Relaxed structures: TiTa4NbC6

A uniaxial stress strained TiTa4NbC6 along [010]. Positive strain is tensile. Indices refer to the conventional cell of the ordered crystal (Cm). The atoms and the rest of the lattice relaxed, so that the only stress is the imposed one.

TiTa4NbC6 (Cm), -1.5% uniaxial strain along [010], relaxed in PBE (Quantum ESPRESSO):
{"group": "Cm", "cell": {"a": 10.5, "b": 3.104, "c": 8.922, "beta": 115.13}, "sites": [["C", "2a", 0.1664, 0.5, 0.5816], ["C", "2a", 0.1692, 0.5, 0.0859], ["C", "2a", 0.3333, 0, 0.4148], ["C", "2a", 0.3353, 0, 0.9199], ["C", "2a", 0.4978, 0.5, 0.2487], ["C", "2a", 0.498, 0.5, 0.7492], ["Nb", "2a", 0.1675, 0.5, 0.8371], ["Ta", "2a", 0.1675, 0.5, 0.3303], ["Ta", "2a", 0.3324, 0, 0.6678], ["Ta", "2a", 0.4993, 0.5, 0.4975], ["Ta", "2a", 0.4999, 0.5, 0.0017], ["Ti", "2a", 0.3333, 0, 0.1654]]}

TiTa4NbC6 (Cm), -3% uniaxial strain along [010], relaxed in PBE (Quantum ESPRESSO):
{"group": "Cm", "cell": {"a": 10.552, "b": 3.057, "c": 8.935, "beta": 115.04}, "sites": [["C", "2a", 0.1663, 0.5, 0.5816], ["C", "2a", 0.1696, 0.5, 0.0861], ["C", "2a", 0.3332, 0, 0.4148], ["C", "2a", 0.3353, 0, 0.9199], ["C", "2a", 0.4975, 0.5, 0.2486], ["C", "2a", 0.4981, 0.5, 0.7493], ["Nb", "2a", 0.1676, 0.5, 0.8371], ["Ta", "2a", 0, 0, 0.0018], ["Ta", "2a", 0.1674, 0.5, 0.3303], ["Ta", "2a", 0.3324, 0, 0.6677], ["Ta", "2a", 0.4993, 0.5, 0.4975], ["Ti", "2a", 0.3333, 0, 0.1654]]}

TiTa4NbC6 (Cm), -4.5% uniaxial strain along [010], relaxed in PBE (Quantum ESPRESSO):
{"group": "Cm", "cell": {"a": 10.608, "b": 3.01, "c": 8.947, "beta": 114.94}, "sites": [["C", "2a", 0.1663, 0.5, 0.5816], ["C", "2a", 0.1699, 0.5, 0.0862], ["C", "2a", 0.3332, 0, 0.4149], ["C", "2a", 0.3354, 0, 0.9198], ["C", "2a", 0.4972, 0.5, 0.2484], ["C", "2a", 0.4982, 0.5, 0.7493], ["Nb", "2a", 0.1676, 0.5, 0.837], ["Ta", "2a", 0.0002, 0, 0.0018], ["Ta", "2a", 0.1673, 0.5, 0.3303], ["Ta", "2a", 0.3323, 0, 0.6677], ["Ta", "2a", 0.4993, 0.5, 0.4976], ["Ti", "2a", 0.3333, 0, 0.1654]]}

TiTa4NbC6 (Cm), -4.5% uniaxial strain along [010], other dimensions held, relaxed in PBE (Quantum ESPRESSO):
{"group": "Cm", "cell": {"a": 10.45, "b": 3.01, "c": 8.907, "beta": 115.22}, "sites": [["C", "2a", 0.1662, 0.5, 0.5817], ["C", "2a", 0.1704, 0.5, 0.0864], ["C", "2a", 0.3329, 0, 0.4146], ["C", "2a", 0.3354, 0, 0.92], ["C", "2a", 0.4966, 0.5, 0.2481], ["C", "2a", 0.4985, 0.5, 0.7495], ["Nb", "2a", 0.1677, 0.5, 0.8368], ["Ta", "2a", 0.0005, 0, 0.0018], ["Ta", "2a", 0.1668, 0.5, 0.3303], ["Ta", "2a", 0.3325, 0, 0.6677], ["Ta", "2a", 0.4991, 0.5, 0.4976], ["Ti", "2a", 0.3333, 0, 0.1655]]}
